Relaxed structures: Ti5TaRu6

Biaxial strain was applied to Ti5TaRu6 in the (100) plane. Positive strain is tensile. Indices refer to the conventional cell of the ordered crystal (Cmmm). On the cubic axes of the simpler crystal in which Ti and Ta aren't told apart, (100) is of the type {110}. The atoms and the rest of the lattice relaxed, so that the only stress is the imposed one.

Ti5TaRu6 (Cmmm), -1% biaxial strain in the (100) plane, relaxed in r2SCAN (VASP):
{"group": "Cmmm", "cell": {"a": 4.405, "b": 12.959, "c": 6.103}, "sites": [["Ru", "4l", 0, 0.5, 0.2482], ["Ru", "8n", 0, 0.1672, 0.2486], ["Ta", "2d", 0, 0, 0.5], ["Ti", "2a", 0, 0, 0], ["Ti", "4i", 0, 0.3331, 0], ["Ti", "4j", 0, 0.3319, 0.5]]}

Ti5TaRu6 (Cmmm), -1% biaxial strain in the (100) plane, relaxed in PBEsol (VASP):
{"group": "Cmmm", "cell": {"a": 4.371, "b": 12.854, "c": 6.056}, "sites": [["Ru", "4l", 0, 0.5, 0.2476], ["Ru", "8n", 0, 0.1674, 0.2483], ["Ta", "2d", 0, 0, 0.5], ["Ti", "2a", 0, 0, 0], ["Ti", "4i", 0, 0.333, 0], ["Ti", "4j", 0, 0.3319, 0.5]]}

Ti5TaRu6 (Cmmm), -2% biaxial strain in the (100) plane, relaxed in r2SCAN (VASP):
{"group": "Cmmm", "cell": {"a": 4.442, "b": 12.828, "c": 6.041}, "sites": [["Ru", "4l", 0, 0.5, 0.2482], ["Ru", "8n", 0, 0.1674, 0.2485], ["Ta", "2d", 0, 0, 0.5], ["Ti", "2a", 0, 0, 0], ["Ti", "4i", 0, 0.3331, 0], ["Ti", "4j", 0, 0.332, 0.5]]}

Ti5TaRu6 (Cmmm), -2% biaxial strain in the (100) plane, relaxed in PBEsol (VASP):
{"group": "Cmmm", "cell": {"a": 4.409, "b": 12.724, "c": 5.995}, "sites": [["Ru", "4l", 0, 0.5, 0.2477], ["Ru", "8n", 0, 0.1676, 0.2481], ["Ta", "2d", 0, 0, 0.5], ["Ti", "2a", 0, 0, 0], ["Ti", "4i", 0, 0.3331, 0], ["Ti", "4j", 0, 0.332, 0.5]]}

Ti5TaRu6 (Cmmm), -3% biaxial strain in the (100) plane, relaxed in r2SCAN (VASP):
{"group": "Cmmm", "cell": {"a": 4.479, "b": 12.697, "c": 5.98}, "sites": [["Ru", "4l", 0, 0.5, 0.2483], ["Ru", "8n", 0, 0.1676, 0.2483], ["Ta", "2d", 0, 0, 0.5], ["Ti", "2a", 0, 0, 0], ["Ti", "4i", 0, 0.3332, 0], ["Ti", "4j", 0, 0.3321, 0.5]]}

Ti5TaRu6 (Cmmm), -3% biaxial strain in the (100) plane, relaxed in PBEsol (VASP):
{"group": "Cmmm", "cell": {"a": 4.448, "b": 12.595, "c": 5.934}, "sites": [["Ru", "4l", 0, 0.5, 0.2478], ["Ru", "8n", 0, 0.1678, 0.2479], ["Ta", "2d", 0, 0, 0.5], ["Ti", "2a", 0, 0, 0], ["Ti", "4i", 0, 0.3333, 0], ["Ti", "4j", 0, 0.3321, 0.5]]}

Ti5TaRu6 (Cmmm), -3% biaxial strain in the (100) plane, other dimensions held, relaxed in r2SCAN (VASP):
{"group": "Cmmm", "cell": {"a": 4.368, "b": 12.697, "c": 5.98}, "sites": [["Ru", "4l", 0, 0.5, 0.2477], ["Ru", "8n", 0, 0.1676, 0.2482], ["Ta", "2d", 0, 0, 0.5], ["Ti", "2a", 0, 0, 0], ["Ti", "4i", 0, 0.3331, 0], ["Ti", "4j", 0, 0.332, 0.5]]}

Ti5TaRu6 (Cmmm), -3% biaxial strain in the (100) plane, other dimensions held, relaxed in PBEsol (VASP):
{"group": "Cmmm", "cell": {"a": 4.335, "b": 12.595, "c": 5.934}, "sites": [["Ru", "4l", 0, 0.5, 0.2471], ["Ru", "8n", 0, 0.1678, 0.2478], ["Ta", "2d", 0, 0, 0.5], ["Ti", "2a", 0, 0, 0], ["Ti", "4i", 0, 0.3331, 0], ["Ti", "4j", 0, 0.332, 0.5]]}
